Tetragonal Sc2Ru3Fe3C2 from first principles

This crystal was built from Sc2Ru3Ni3C2 (P-4m2; itself made from ScCo3C by substitution) by replacing Ni by Fe.

How was it computed?
The geometry is from PBE (VASP, 520 eV cutoff) under symmetry constraints. Values from the machine-learned potential PET-OMat-S and r2SCAN (our DFT code) follow a separate relaxation.

Computing times, on virtual CPUs of a shared Intel Xeon (Granite Rapids) server
Method | k-points | One run
PBE (VASP) | 8×8×4 | not given
r2SCAN (our DFT code) | 8×8×4 | 1.9 min on 8 CPUs
PET-OMat-S | n/a | under 1 s on 1 CPU
One run is the wall time to compute the 10-atom cell from scratch, at fixed geometry with those k-points, plus any analysis of its bands, orbitals and charges, which differs between methods.

The density of states is a broadened average over interpolated bands, and can be 20% or more from the value at the Fermi level itself. The formation energy's elemental references include diamond-cubic C. The spins were started parallel, and another order may lie lower.

Where are the atoms?
The crystal is tetragonal (P-4m2). Its primitive cell in POSCAR format:
Sc2Ru3Fe3C2
1.0
-3.9768 0 0
0 -3.9768 0
0 0 7.9075
C Sc Fe Ru
2 2 3 3
Direct
0.5 0.5 0.2407
0.5 0.5 0.7593
0 0 0
0 0 0.5
0.5 0.5 0
0 0.5 0.2402
0.5 0 0.7598
0.5 0 0.2447
0.5 0.5 0.5
0 0.5 0.7553

What does the calculation predict?
Property | Method and value
Formation energy (eV/atom) | PBE gives −0.223, PET-OMat-S gives −0.228
Spin moment per atom (μB) | PBE gives 0.23, r2SCAN gives 0.62
Volume per atom (Å³) | PBE gives 12.51, PET-OMat-S gives 12.50
Bulk modulus (GPa) | PET-OMat-S gives 167
Density of states at E_F (states/eV per atom) | PBE gives 0.93, r2SCAN gives 0.74
Highest phonon at Γ (cm⁻¹) | PET-OMat-S gives 690

It has no band gap in PBE, and the states at the Fermi level are mainly Fe d and Ru d.

What is known of its stability?
At 0 K, PBE in our DFT code finds no imaginary vibration at the zone centre.